Relaxed structures: Ge5SiN8

One point defect at a time was put into Ge5SiN8: N vacancy (next to 2 Ge and 1 Si); N interstitial; Cu interstitial. The perfect cell has 28 atoms. Its lattice was held, and the atoms relaxed.

A neutral N vacancy (next to 2 Ge and 1 Si) in Ge5SiN8 (I-4), 28-atom cell, spin-polarized, relaxed in PBE (GPAW):
27
Lattice="0 0 6.7933 -6.854 0 0 0 -6.854 0" pbc="T T T"
Si -3.322 -3.464 0.052
N -6.619 -4.869 0.58
N -0.174 -1.907 0.656
Ge -5.148 -5.974 0.848
Ge -1.702 -0.889 0.855
N -3.61 -4.884 0.996
N -3.276 -1.981 0.971
Ge -6.839 -3.414 1.727
N -1.451 -6.667 2.374
N -5.403 -0.178 2.385
Ge -2.533 -5.14 2.539
Ge -4.355 -1.735 2.536
N -1.542 -3.58 2.729
N -5.324 -3.286 2.798
Si -0.001 -6.837 3.386
N -3.601 -5.372 4.01
N -3.327 -1.584 4.1
Ge -1.718 -2.518 4.245
N -6.699 -5.375 4.357
Ge -5.094 -4.28 4.428
N -0.226 -1.405 4.393
Ge -3.443 -0.002 5.095
N -1.957 -3.601 5.785
Ge -0.873 -5.166 5.896
Ge -5.926 -1.788 5.903
N -4.983 -0.144 6.112
N -1.932 -6.669 6.16

A neutral N interstitial in Ge5SiN8 (I-4), 28-atom cell, spin-polarized, relaxed in PBE (GPAW):
29
Lattice="0 0 6.7933 -6.854 0 0 0 -6.854 0" pbc="T T T"
N -3 -1.943 0.636
N -6.621 -4.983 0.713
N -0.006 -1.883 0.707
Ge -1.504 -0.817 0.836
Ge -5.064 -6.087 0.95
N -3.609 -4.872 1.006
N -3.859 -1.149 1.258
Ge -6.823 -3.454 1.722
N -1.506 -6.687 2.442
Ge -2.551 -5.122 2.523
N -5.528 -0.008 2.619
N -1.58 -3.521 2.672
N -5.347 -3.281 2.827
Ge -4.607 -1.603 2.852
Si -0.122 -6.779 3.51
N -3.559 -5.314 4.077
N -3.284 -1.518 4.159
Ge -5.146 -4.38 4.296
Ge -1.729 -2.544 4.258
N -6.765 -5.305 4.419
N -0.208 -1.441 4.439
Ge -3.378 -6.82 5.154
N -1.917 -3.615 5.785
N -4.876 -3.286 5.806
Ge -5.909 -1.716 5.923
Ge -0.825 -5.087 5.998
N -5.021 -0.072 6.041
N -1.848 -6.603 6.175
Si -3.387 -3.516 6.714

A neutral Cu interstitial in Ge5SiN8 (I-4), 28-atom cell, relaxed in PBE (GPAW):
29
Lattice="0 0 6.7933 -6.854 0 0 0 -6.854 0" pbc="T T T"
Cu -2.806 -5.812 0.424
N -6.82 -5.037 0.697
N -0.104 -2.009 0.701
Ge -5.276 -6.014 0.898
N -3.248 -1.979 0.985
Ge -1.626 -1.039 0.972
N -3.994 -4.619 1.133
Ge -0.008 -3.508 1.76
N -5.349 -0.215 2.444
Ge -4.309 -1.773 2.524
Ge -2.454 -5.243 2.634
N -1.384 -0.066 2.555
N -1.532 -3.615 2.793
N -5.392 -3.24 2.83
Si -6.775 -0.108 3.463
N -3.561 -5.379 4.122
N -3.293 -1.61 4.068
Ge -5.101 -4.353 4.26
Ge -1.701 -2.537 4.282
N -6.634 -5.44 4.367
N -0.142 -1.515 4.464
Ge -3.461 -0.092 5.078
N -1.973 -3.611 5.819
N -4.904 -3.28 5.764
Ge -0.843 -5.15 5.864
Ge -5.966 -1.781 5.962
N -1.778 -0.013 6.066
N -4.986 -0.216 6.166
Si -3.487 -3.387 6.766
